Relaxed structures: SnS2

Biaxial strain was applied to SnS2 in the (0001) plane. Positive strain is tensile. The atoms and the rest of the lattice relaxed, so that the only stress is the imposed one.

SnS2 (P-3m1), -1% biaxial strain in the (0001) plane, relaxed in LDA (VASP):
{"group": "P-3m1", "cell": {"a": 3.599, "c": 5.76}, "sites": [["S", "2d", "1/3", "2/3", 0.2571], ["Sn", "1a", 0, 0, 0]]}

SnS2 (P-3m1), -0.5% biaxial strain in the (0001) plane, relaxed in LDA (VASP):
{"group": "P-3m1", "cell": {"a": 3.617, "c": 5.731}, "sites": [["S", "2d", "1/3", "2/3", 0.2573], ["Sn", "1a", 0, 0, 0]]}

SnS2 (P-3m1), +0.5% biaxial strain in the (0001) plane, relaxed in PBE+D3(BJ) (Quantum ESPRESSO):
{"group": "P-3m1", "cell": {"a": 3.691, "c": 5.765}, "sites": [["S", "2d", "1/3", "2/3", 0.2556], ["Sn", "1a", 0, 0, 0]]}

SnS2 (P-3m1), +0.5% biaxial strain in the (0001) plane, relaxed in LDA (VASP):
{"group": "P-3m1", "cell": {"a": 3.653, "c": 5.668}, "sites": [["S", "2d", "1/3", "2/3", 0.2579], ["Sn", "1a", 0, 0, 0]]}

SnS2 (P-3m1), +0.5% biaxial strain in the (0001) plane, relaxed in r2SCAN+D3(BJ) (GPAW):
{"group": "P-3m1", "cell": {"a": 3.675, "c": 5.903}, "sites": [["S", "2d", "1/3", "2/3", 0.2465], ["Sn", "1a", 0, 0, 0]]}

SnS2 (P-3m1), +1% biaxial strain in the (0001) plane, relaxed in PBE+D3(BJ) (Quantum ESPRESSO):
{"group": "P-3m1", "cell": {"a": 3.71, "c": 5.737}, "sites": [["S", "2d", "1/3", "2/3", 0.2557], ["Sn", "1a", 0, 0, 0]]}

SnS2 (P-3m1), +1% biaxial strain in the (0001) plane, relaxed in LDA (VASP):
{"group": "P-3m1", "cell": {"a": 3.672, "c": 5.636}, "sites": [["S", "2d", "1/3", "2/3", 0.2582], ["Sn", "1a", 0, 0, 0]]}

SnS2 (P-3m1), +1% biaxial strain in the (0001) plane, other dimensions held, relaxed in LDA (VASP):
{"group": "P-3m1", "cell": {"a": 3.672, "c": 5.7}, "sites": [["S", "2d", "1/3", "2/3", 0.2555], ["Sn", "1a", 0, 0, 0]]}

SnS2 (P-3m1), +1% biaxial strain in the (0001) plane, other dimensions held, relaxed in r2SCAN+D3(BJ) (GPAW):
{"group": "P-3m1", "cell": {"a": 3.693, "c": 5.927}, "sites": [["S", "2d", "1/3", "2/3", 0.2446], ["Sn", "1a", 0, 0, 0]]}
